Relaxed structures: Ba2Pd6AlSb

Films of Ba2Pd6AlSb with (11-20) faces were cut to different thicknesses. Each has the bulk's composition, and bare surfaces. Indices refer to the conventional cell of the ordered crystal (R-3m). The in-plane lattice was held at the bulk's, and all atoms relaxed.

Ba2Pd6AlSb (R-3m), relaxed in PBEsol:
{"group": "R-3m", "cell": {"a": 6.85, "c": 16.836}, "sites": [["Al", "3a", 0, 0, 0], ["Ba", "6c", 0, 0, 0.2812], ["Pd", "18h", 0.0725, 0.5362, 0.7822], ["Sb", "3b", 0, 0, 0.5]]}

The (11-20) surface of Ba2Pd6AlSb (R-3m), 6.8 Å film, relaxed in r2SCAN (doubtful: the cells may differ in a second way, such as a distortion that only some of them made, so their differences needn't come from the stated change):
20
Lattice="9.7885 -0.0396 0 -0.0502 6.9491 0 0 0 19.1054" pbc="T T F"
Pd 5.226 1.343 6.824
Pd 4.512 5.566 6.824
Sb -0.025 3.475 7.382
Ba 2.239 0.493 7.868
Ba 7.5 6.416 7.868
Al 4.869 3.455 8.08
Pd 7.246 2.725 8.178
Pd 2.492 4.184 8.178
Pd 5.161 1.387 9.476
Pd 4.578 5.522 9.476
Pd 9.497 2.028 9.629
Pd 0.241 4.882 9.629
Pd 7.411 0.69 10.927
Pd 2.327 6.22 10.927
Al 0 0 11.025
Ba 2.631 2.961 11.237
Ba 7.108 3.948 11.237
Sb 4.894 -0.02 11.724
Pd 9.431 2.072 12.282
Pd 0.307 4.837 12.282

The (11-20) surface of Ba2Pd6AlSb (R-3m), 6.8 Å film, relaxed in PBEsol (doubtful: the cells may differ in a second way, such as a distortion that only some of them made, so their differences needn't come from the stated change):
20
Lattice="9.6982 -0.0002 0 -0.0221 6.8655 0 0 0 19.1054" pbc="T T F"
Pd 5.229 1.316 6.843
Pd 4.447 5.549 6.843
Sb -0.011 3.433 7.402
Ba 2.222 0.518 7.877
Ba 7.454 6.347 7.877
Al 4.838 3.433 8.046
Pd 7.204 2.687 8.267
Pd 2.473 4.179 8.267
Pd 5.061 1.391 9.472
Pd 4.615 5.474 9.472
Pd 9.475 2.041 9.633
Pd 0.201 4.824 9.633
Pd 7.333 0.746 10.839
Pd 2.343 6.119 10.839
Al 0 0 11.06
Ba 2.616 2.914 11.228
Ba 7.06 3.951 11.228
Sb 4.849 0 11.704
Pd 9.307 2.116 12.262
Pd 0.369 4.749 12.262

The (11-20) surface of Ba2Pd6AlSb (R-3m), 10.3 Å film, relaxed in r2SCAN (doubtful: the cell's symmetry or starting geometry may have kept it from a lower structure):
30
Lattice="9.7885 -0.0396 0 -0.0502 6.9491 0 0 0 22.5303" pbc="T T F"
Pd 5.265 1.302 6.655
Pd 4.473 5.608 6.655
Sb -0.025 3.475 7.657
Al 4.869 3.455 7.746
Pd 7.266 2.762 7.923
Pd 2.472 4.148 7.923
Ba 2.242 0.481 8.029
Ba 7.496 6.429 8.029
Pd 5.315 1.515 9.274
Pd 4.423 5.394 9.274
Pd 9.338 2.014 9.871
Pd 0.4 4.895 9.871
Al 0 0 11.265
Sb 4.894 -0.02 11.265
Pd 7.401 0.688 11.265
Ba 2.656 3.061 11.265
Ba 7.083 3.849 11.265
Pd 2.338 6.221 11.265
Pd 9.338 2.014 12.66
Pd 0.4 4.895 12.66
Pd 5.315 1.515 13.256
Pd 4.423 5.394 13.256
Ba 2.242 0.481 14.501
Ba 7.496 6.429 14.501
Pd 7.266 2.762 14.607
Pd 2.472 4.148 14.607
Al 4.869 3.455 14.785
Sb -0.025 3.475 14.874
Pd 5.265 1.302 15.875
Pd 4.473 5.608 15.875

The (11-20) surface of Ba2Pd6AlSb (R-3m), 10.3 Å film, relaxed in PBEsol (doubtful: the cell's symmetry or starting geometry may have kept it from a lower structure):
30
Lattice="9.6982 -0.0002 0 -0.0221 6.8655 0 0 0 22.5303" pbc="T T F"
Pd 5.267 1.277 6.689
Pd 4.409 5.588 6.689
Sb -0.011 3.433 7.669
Al 4.838 3.433 7.741
Pd 7.228 2.743 7.977
Pd 2.448 4.122 7.977
Ba 2.233 0.502 8.069
Ba 7.443 6.363 8.069
Pd 5.272 1.51 9.288
Pd 4.404 5.356 9.288
Pd 9.26 2.053 9.885
Pd 0.416 4.812 9.885
Al 0 0 11.265
Sb 4.849 0 11.265
Pd 7.324 0.747 11.265
Ba 2.666 3.021 11.265
Ba 7.01 3.844 11.265
Pd 2.353 6.118 11.265
Pd 9.26 2.053 12.646
Pd 0.416 4.812 12.646
Pd 5.272 1.51 13.242
Pd 4.404 5.356 13.242
Ba 2.233 0.502 14.461
Ba 7.443 6.363 14.461
Pd 7.228 2.743 14.553
Pd 2.448 4.122 14.553
Al 4.838 3.433 14.789
Sb -0.011 3.433 14.862
Pd 5.267 1.277 15.841
Pd 4.409 5.588 15.841

The (11-20) surface of Ba2Pd6AlSb (R-3m), 13.7 Å film, relaxed in r2SCAN (doubtful: the cells may differ in a second way, such as a distortion that only some of them made, so their differences needn't come from the stated change):
40
Lattice="9.7885 -0.0396 0 -0.0502 6.9491 0 0 0 25.9553" pbc="T T F"
Pd 5.228 1.331 6.684
Pd 4.51 5.578 6.684
Sb -0.025 3.475 7.496
Ba 2.238 0.518 7.921
Al 4.869 3.455 7.897
Ba 7.501 6.391 7.921
Pd 7.247 2.733 7.997
Pd 2.491 4.177 7.997
Pd 5.255 1.413 9.314
Pd 4.484 5.496 9.314
Pd 9.361 2.032 9.715
Pd 0.377 4.878 9.715
Al 0 0 11.044
Pd 7.397 0.641 11.081
Pd 2.342 6.268 11.081
Ba 2.721 3.083 11.331
Ba 7.018 3.826 11.331
Sb 4.894 -0.02 11.447
Pd 9.32 1.979 12.43
Pd 0.418 4.93 12.43
Pd 5.338 1.436 13.525
Pd 4.401 5.474 13.525
Sb -0.025 3.475 14.508
Ba 2.149 0.371 14.624
Ba 7.59 6.538 14.624
Pd 7.261 2.774 14.874
Al 4.869 3.455 14.911
Pd 2.477 4.135 14.874
Pd 5.297 1.383 16.24
Pd 4.442 5.526 16.24
Pd 9.403 2.002 16.642
Pd 0.335 4.908 16.642
Pd 7.41 0.682 17.958
Ba 2.632 2.936 18.034
Ba 7.107 3.973 18.034
Pd 2.328 6.227 17.958
Al 0 0 18.058
Sb 4.894 -0.02 18.459
Pd 9.43 2.084 19.271
Pd 0.309 4.826 19.271

The (11-20) surface of Ba2Pd6AlSb (R-3m), 13.7 Å film, relaxed in PBEsol (doubtful: the cells may differ in a second way, such as a distortion that only some of them made, so their differences needn't come from the stated change):
40
Lattice="9.6982 -0.0002 0 -0.0221 6.8655 0 0 0 25.9553" pbc="T T F"
Pd 5.233 1.303 6.716
Pd 4.443 5.562 6.716
Sb -0.011 3.433 7.55
Al 4.838 3.433 7.883
Ba 2.227 0.535 7.974
Ba 7.449 6.33 7.974
Pd 7.209 2.709 8.06
Pd 2.467 4.156 8.06
Pd 5.201 1.414 9.325
Pd 4.475 5.451 9.325
Pd 9.295 2.064 9.768
Pd 0.381 4.802 9.768
Al 0 0 11.096
Pd 7.315 0.696 11.094
Pd 2.361 6.169 11.094
Ba 2.721 3.036 11.334
Ba 6.955 3.829 11.334
Sb 4.849 0 11.434
Pd 9.197 2.016 12.463
Pd 0.479 4.849 12.463
Pd 5.339 1.416 13.493
Pd 4.337 5.449 13.493
Sb -0.011 3.433 14.521
Ba 2.117 0.396 14.622
Ba 7.559 6.469 14.622
Pd 7.221 2.736 14.861
Al 4.838 3.433 14.859
Pd 2.455 4.129 14.861
Pd 5.242 1.369 16.188
Pd 4.435 5.496 16.188
Pd 9.335 2.018 16.63
Pd 0.341 4.847 16.63
Pd 7.327 0.723 17.896
Pd 2.349 6.142 17.896
Ba 2.611 2.898 17.981
Ba 7.065 3.968 17.981
Al 0 0 18.072
Sb 4.849 0 18.405
Pd 9.303 2.129 19.24
Pd 0.373 4.736 19.24
